Relaxed structures: In2Ga2AlN5

One point defect at a time was put into In2Ga2AlN5: In vacancy (site 2 of 2); Al-on-In antisite (site 2 of 2); Ga vacancy (site 2 of 2). The perfect cell has 40 atoms. Its lattice was held, and the atoms relaxed.

A neutral In vacancy (site 2 of 2) in In2Ga2AlN5 (R3m), 40-atom cell, spin-polarized, relaxed in LDA (VASP):
{"group": "R3m", "cell": {"a": 6.117, "c": 37.782}, "sites": [["Al", "3a", 0, 0, 0.5962], ["Al", "9b", 0.1676, 0.3352, 0.9292], ["Ga", "3a", 0, 0, 0.1994], ["Ga", "3a", 0, 0, 0.8043], ["Ga", "9b", 0.0007, 0.5004, 0.2004], ["Ga", "9b", 0.172, 0.3439, 0.1347], ["In", "3a", 0, 0, 0.9949], ["In", "9b", 0.0007, 0.5004, 0.4028], ["In", "9b", 0.004, 0.502, 0.9975], ["N", "3a", 0, 0, 0.1072], ["N", "3a", 0, 0, 0.2914], ["N", "3a", 0, 0, 0.5028], ["N", "3a", 0, 0, 0.6997], ["N", "3a", 0, 0, 0.9004], ["N", "9b", 0.0032, 0.5016, 0.2914], ["N", "9b", 0.0129, 0.5065, 0.6979], ["N", "9b", 0.1673, 0.3346, 0.2333], ["N", "9b", 0.1675, 0.3351, 0.8374], ["N", "9b", 0.1736, 0.3473, 0.4423]]}

A neutral Al-on-In antisite (site 2 of 2) in In2Ga2AlN5 (R3m), 40-atom cell, relaxed in LDA (VASP):
{"group": "R3m", "cell": {"a": 6.117, "c": 37.782}, "sites": [["Al", "3a", 0, 0, 0.4023], ["Al", "3a", 0, 0, 0.5964], ["Al", "9b", 0.0013, 0.5007, 0.5963], ["Ga", "3a", 0, 0, 0.2004], ["Ga", "3a", 0, 0, 0.8042], ["Ga", "9b", 0.1667, 0.3334, 0.5339], ["Ga", "9b", 0.1682, 0.3364, 0.1362], ["In", "3a", 0, 0, 0.9978], ["In", "9b", 0.0008, 0.5004, 0.4028], ["In", "9b", 0.0018, 0.5009, 0.9969], ["N", "3a", 0, 0, 0.1075], ["N", "3a", 0, 0, 0.292], ["N", "3a", 0, 0, 0.5022], ["N", "3a", 0, 0, 0.6987], ["N", "3a", 0, 0, 0.8998], ["N", "9b", 0.0003, 0.5001, 0.8996], ["N", "9b", 0.0036, 0.5018, 0.5019], ["N", "9b", 0.0178, 0.5089, 0.1042], ["N", "9b", 0.1677, 0.3355, 0.6256], ["N", "9b", 0.1747, 0.3494, 0.0354]]}

A neutral Ga vacancy (site 2 of 2) in In2Ga2AlN5 (R3m), 40-atom cell, spin-polarized, relaxed in LDA (VASP):
{"group": "R3m", "cell": {"a": 6.117, "c": 37.782}, "sites": [["Al", "3a", 0, 0, 0.096], ["Al", "9b", 0.1733, 0.3467, 0.4263], ["Ga", "3a", 0, 0, 0.3042], ["Ga", "9b", 0.0022, 0.5011, 0.7018], ["Ga", "9b", 0.0095, 0.5047, 0.3075], ["In", "3a", 0, 0, 0.4946], ["In", "3a", 0, 0, 0.9034], ["In", "9b", 0.0002, 0.5001, 0.4955], ["In", "9b", 0.1672, 0.3343, 0.2363], ["N", "3a", 0, 0, 0.0022], ["N", "3a", 0, 0, 0.1996], ["N", "3a", 0, 0, 0.4], ["N", "3a", 0, 0, 0.6074], ["N", "3a", 0, 0, 0.791], ["N", "9b", 0.0001, 0.5001, 0.1993], ["N", "9b", 0.0022, 0.5011, 0.6061], ["N", "9b", 0.0204, 0.5102, 0.0007], ["N", "9b", 0.1668, 0.3335, 0.1255], ["N", "9b", 0.1759, 0.3518, 0.7345]]}
